Relaxed structures: AuAlO2

In AuAlO2, every Al atom was replaced by Sc, Ga or In. Each began in the structure of AuAlO2, and the atoms and the lattice relaxed within its symmetry.

AuAlO2 (P4/mmm), unstable to distortion according to a learned potential, relaxed in r2SCAN+D3(BJ) (our DFT code):
{"group": "P4/mmm", "cell": {"a": 3.588, "c": 3.857}, "sites": [["Al", "1d", 0.5, 0.5, 0.5], ["Au", "1a", 0, 0, 0], ["O", "2e", 0, 0.5, 0.5]]}

AuAlO2 (P4/mmm), unstable to distortion according to a learned potential, relaxed in rVV10 (VASP):
{"group": "P4/mmm", "cell": {"a": 3.637, "c": 3.994}, "sites": [["Al", "1d", 0.5, 0.5, 0.5], ["Au", "1a", 0, 0, 0], ["O", "2e", 0, 0.5, 0.5]]}

AuAlO2 (P4/mmm), unstable to distortion according to a learned potential, relaxed in LDA (our DFT code):
{"group": "P4/mmm", "cell": {"a": 3.574, "c": 3.739}, "sites": [["Al", "1d", 0.5, 0.5, 0.5], ["Au", "1a", 0, 0, 0], ["O", "2e", 0, 0.5, 0.5]]}

AuScO2 (P4/mmm), unstable to distortion according to a learned potential, relaxed in rVV10 (VASP):
{"group": "P4/mmm", "cell": {"a": 4.072, "c": 3.574}, "sites": [["Au", "1a", 0, 0, 0], ["O", "2e", 0, 0.5, 0.5], ["Sc", "1d", 0.5, 0.5, 0.5]]}

AuScO2 (P4/mmm), unstable to distortion according to a learned potential, relaxed in LDA (our DFT code):
{"group": "P4/mmm", "cell": {"a": 3.981, "c": 3.324}, "sites": [["Au", "1a", 0, 0, 0], ["O", "2e", 0, 0.5, 0.5], ["Sc", "1d", 0.5, 0.5, 0.5]]}

AuGaO2 (P4/mmm), unstable to distortion according to a learned potential, relaxed in rVV10 (VASP):
{"group": "P4/mmm", "cell": {"a": 3.836, "c": 3.783}, "sites": [["Au", "1a", 0, 0, 0], ["Ga", "1d", 0.5, 0.5, 0.5], ["O", "2e", 0, 0.5, 0.5]]}

AuGaO2 (P4/mmm), unstable to distortion according to a learned potential, relaxed in LDA (our DFT code):
{"group": "P4/mmm", "cell": {"a": 3.724, "c": 3.603}, "sites": [["Au", "1a", 0, 0, 0], ["Ga", "1d", 0.5, 0.5, 0.5], ["O", "2e", 0, 0.5, 0.5]]}

AuInO2 (P4/mmm), unstable to distortion according to a learned potential, relaxed in rVV10 (VASP):
{"group": "P4/mmm", "cell": {"a": 4.209, "c": 3.503}, "sites": [["Au", "1a", 0, 0, 0], ["In", "1d", 0.5, 0.5, 0.5], ["O", "2e", 0, 0.5, 0.5]]}

AuInO2 (P4/mmm), unstable to distortion according to a learned potential, relaxed in LDA (our DFT code):
{"group": "P4/mmm", "cell": {"a": 4.1, "c": 3.3}, "sites": [["Au", "1a", 0, 0, 0], ["In", "1d", 0.5, 0.5, 0.5], ["O", "2e", 0, 0.5, 0.5]]}

AuScO2 (P4/mmm), held on the lattice of AuAlO2, relaxed in r2SCAN+D3(BJ) (our DFT code):
{"group": "P4/mmm", "cell": {"a": 3.588, "c": 3.856}, "sites": [["Au", "1a", 0, 0, 0], ["O", "2e", 0, 0.5, 0.5], ["Sc", "1d", 0.5, 0.5, 0.5]]}

AuScO2 (P4/mmm), held on the lattice of AuAlO2, relaxed in rVV10 (VASP):
{"group": "P4/mmm", "cell": {"a": 3.637, "c": 3.994}, "sites": [["Au", "1a", 0, 0, 0], ["O", "2e", 0, 0.5, 0.5], ["Sc", "1d", 0.5, 0.5, 0.5]]}

AuScO2 (P4/mmm), held on the lattice of AuAlO2, relaxed in LDA (our DFT code):
{"group": "P4/mmm", "cell": {"a": 3.574, "c": 3.739}, "sites": [["Au", "1a", 0, 0, 0], ["O", "2e", 0, 0.5, 0.5], ["Sc", "1d", 0.5, 0.5, 0.5]]}
